Computed properties of Nb4B2SnTe (P-6m2)

Nb4B2SnTe was modelled from Nb4B2SnS (P-6m2) by replacing S by Te.

The DFT code relaxed the cell in r2SCAN, with the DFT code's soft PAW datasets, plane waves to 500 eV, Gaussian smearing of 0.1 eV. A copy was also relaxed with the hybrid HSE06, PBEsol and the machine-learned potential MACE-MPA-0.

Computing times, on virtual CPUs of a shared AMD EPYC server
Method | k-points | One run
r2SCAN | 12×12×3 | 51 s on 1 CPU
PBEsol | 12×12×3 | 24 s on 1 CPU
r2SCAN (second run) | 12×12×3 | 91 s on 1 CPU
HSE06 | 10×10×3 | 30 s on 6 CPUs
MACE-MPA-0 | n/a | under 1 s on 1 CPU
One run is the wall time to compute the 8-atom cell from scratch, at fixed geometry with those k-points, plus any analysis of its bands, orbitals and charges, which differs between methods.

HSE06 tends to make a metal's bands too wide and its moments too large, so a GGA is often nearer to measurement. The density of states is a broadened average over interpolated bands, and can be 20% or more from the value at the Fermi level itself.

{"space_group": "P-6m2 (No. 187)", "abc_angstrom": [3.419, 3.419, 13.169], "angles": [90, 90, 120], "sites": [["B", "2h", 0.3333, 0.6667, 0.2549], ["Te", "1b", 0, 0, 0.5], ["Nb", "2i", 0.6667, 0.3333, 0.3433], ["Nb", "2g", 0, 0, 0.168], ["Sn", "1e", 0.6667, 0.3333, 0]]}

At 0 K, r2SCAN finds no imaginary vibration at the zone centre.

Formation energy (eV/atom): r2SCAN gives −0.506, HSE06 gives −0.569, PBEsol gives −0.506, MACE-MPA-0 gives −0.472
Volume per atom (Å³): r2SCAN gives 16.67, HSE06 gives 16.36, PBEsol gives 16.21, MACE-MPA-0 gives 16.36
Bulk modulus (GPa): HSE06 gives 165, PBEsol gives 161, MACE-MPA-0 gives 170
Density of states at E_F (states/eV per atom): r2SCAN gives 0.38, HSE06 gives 0.32, PBEsol gives 0.42
Shear modulus (GPa): HSE06 gives 102, PBEsol gives 92, MACE-MPA-0 gives 85
Debye temperature from elasticity (K): HSE06 gives 462, PBEsol gives 437, MACE-MPA-0 gives 423

It has no band gap in r2SCAN, and the states at the Fermi level are mainly Nb d. It has none in HSE06 either.